Relaxed structures: Zr2GeSiO8

A uniaxial stress strained Zr2GeSiO8 along [110]. Positive strain is tensile. The atoms and the rest of the lattice relaxed, so that the only stress is the imposed one.

Zr2GeSiO8 (I-4), -2.4% uniaxial strain along [110], relaxed in PBE (VASP):
{"group": "C2", "cell": {"a": 6.686, "b": 10.733, "c": 4.788, "beta": 133.8}, "sites": [["Ge", "2a", 0, 0.9946, 0], ["O", "4c", 0.1649, 0.6726, 0.4134], ["O", "4c", 0.1666, 0.081, 0.8918], ["O", "4c", 0.2234, 0.4192, 0.5521], ["O", "4c", 0.2483, 0.8284, 0.9175], ["Si", "2b", 0, 0.7531, 0.5], ["Zr", "2a", 0, 0.5008, 0], ["Zr", "2b", 0, 0.249, 0.5]]}

Zr2GeSiO8 (I-4), -1.2% uniaxial strain along [110], relaxed in PBE (VASP):
{"group": "C2", "cell": {"a": 6.768, "b": 10.698, "c": 4.816, "beta": 134.42}, "sites": [["Ge", "2a", 0, 0.9974, 0], ["O", "4c", 0.1654, 0.6724, 0.4145], ["O", "4c", 0.1673, 0.0809, 0.8918], ["O", "4c", 0.2236, 0.4193, 0.5541], ["O", "4c", 0.2493, 0.8281, 0.9167], ["Si", "2b", 0, 0.7515, 0.5], ["Zr", "2a", 0, 0.5003, 0], ["Zr", "2b", 0, 0.2495, 0.5]]}

Zr2GeSiO8 (I-4), +1.2% uniaxial strain along [110], relaxed in PBE (VASP):
{"group": "C2", "cell": {"a": 6.821, "b": 10.623, "c": 4.854, "beta": 134.43}, "sites": [["Ge", "2a", 0, 0.0026, 0], ["O", "4c", 0.1643, 0.3277, 0.4132], ["O", "4c", 0.1664, 0.9192, 0.8907], ["O", "4c", 0.2234, 0.5807, 0.555], ["O", "4c", 0.2494, 0.1718, 0.9154], ["Si", "2b", 0, 0.2486, 0.5], ["Zr", "2a", 0, 0.4997, 0], ["Zr", "2b", 0, 0.7505, 0.5]]}

Zr2GeSiO8 (I-4), +2.4% uniaxial strain along [110], relaxed in PBE (VASP):
{"group": "C2", "cell": {"a": 6.793, "b": 10.583, "c": 4.865, "beta": 133.87}, "sites": [["Ge", "2a", 0, 0.0051, 0], ["O", "4c", 0.1628, 0.3275, 0.4111], ["O", "4c", 0.165, 0.9191, 0.8897], ["O", "4c", 0.223, 0.5807, 0.5542], ["O", "4c", 0.2483, 0.1713, 0.9145], ["Si", "2b", 0, 0.2471, 0.5], ["Zr", "2a", 0, 0.4993, 0], ["Zr", "2b", 0, 0.7512, 0.5]]}

Zr2GeSiO8 (I-4), +2.4% uniaxial strain along [110], other dimensions held, relaxed in PBE (VASP):
{"group": "C2", "cell": {"a": 6.85, "b": 10.661, "c": 4.902, "beta": 134.32}, "sites": [["Ge", "2a", 0, 0.9969, 0], ["O", "4c", 0.1652, 0.3278, 0.9146], ["O", "4c", 0.1679, 0.9199, 0.4448], ["O", "4c", 0.2238, 0.5802, 0.8898], ["O", "4c", 0.2489, 0.6731, 0.4128], ["Si", "2b", 0, 0.252, 0.5], ["Zr", "2a", 0, 0.5, 0], ["Zr", "2b", 0, 0.7493, 0.5]]}
